Au3NbTe4 (P-43m)

The starting structure is a calculated one from the Alexandria database (agm006085837).

How was it computed?
r2SCAN: meta-GGA DFT (our DFT code), gave the structure
HSE06: hybrid DFT (PySCF), at the r2SCAN geometry
PBEsol: plane-wave DFT (our DFT code), relaxed for itself

Computing times, on virtual CPUs of a shared AMD EPYC server
Method | k-points | One run
r2SCAN (our DFT code) | 4×4×4 | 30 s on 1 CPU
PBEsol (our DFT code) | 4×4×4 | 17 s on 1 CPU
SCAN (GPAW) | 4×4×4 | not given
TM (VASP) | 4×4×4 | not given
r2SCAN0 (our DFT code) | 2×2×2 | 42 s on 1 CPU
HSE06 (PySCF) | 2×2×2 | not given
PBEsol+DMFT (w2dynamics) | 6×6×6 | not given
One run is the wall time to compute the 8-atom cell from scratch, at fixed geometry with those k-points, plus any analysis of its bands, orbitals and charges, which differs between methods. DMFT's k-points and times are for primitive cells, which can have fewer atoms, and one run covers its bands and all the iterations of its loop.

The HSE06 k-mesh misses a band edge, which was reached by a step of 0.11 eV along the r2SCAN bands. Spin-orbit coupling is left out of the properties listed below, though the crystal holds Te.

Where are the atoms?
data_Au3NbTe4
_symmetry_space_group_name_H-M 'P-43m'
_symmetry_Int_Tables_number 215
_cell_length_a 6.279
_cell_length_b 6.279
_cell_length_c 6.279
_cell_angle_alpha 90
_cell_angle_beta 90
_cell_angle_gamma 90
loop_
_atom_site_label
_atom_site_fract_x
_atom_site_fract_y
_atom_site_fract_z
Nb1 0.5 0.5 0.5
Te1 0.2499 0.2499 0.2499
Au1 0 0.5 0.5

What is known of its stability?
At 0 K, r2SCAN finds no imaginary vibration at the zone centre.

What does the calculation predict?
Property | Method and value
Band gap (eV) | r2SCAN gives 1.19, HSE06 gives 1.51, PBEsol gives 1.02
Formation energy (eV/atom) | r2SCAN gives −0.302, PBEsol gives −0.216
Volume per atom (Å³) | r2SCAN gives 30.95, PBEsol gives 29.70
Mean static permittivity | r2SCAN gives 10.6

In r2SCAN the gap is indirect; the valence edge is mainly Te p and Au d; the conduction edge is mainly Nb d and Te p. In Quantum ESPRESSO, PBEsol gives a formation energy of −0.173 eV/atom (while in our DFT code it gives −0.216 eV/atom). r2SCAN0 typically makes a semiconductor's gap 0.7 eV too wide. The hybrid r2SCAN0 in our DFT code disagrees on the band gap, giving 2.36 eV. Dynamical mean-field theory (PBEsol+DMFT in w2dynamics; U = 3 eV and J = 0.48 eV on Nb d; a static U of 2 eV on Te p) describes the paramagnet at 600 K. Such results depend on U and J, and a gap is typically 0.6 eV off. The paramagnet is an insulator, whose states are 14% Nb d just below the gap and 51% just above. It has a gap of about 1.0 eV and no large unscreened d moment.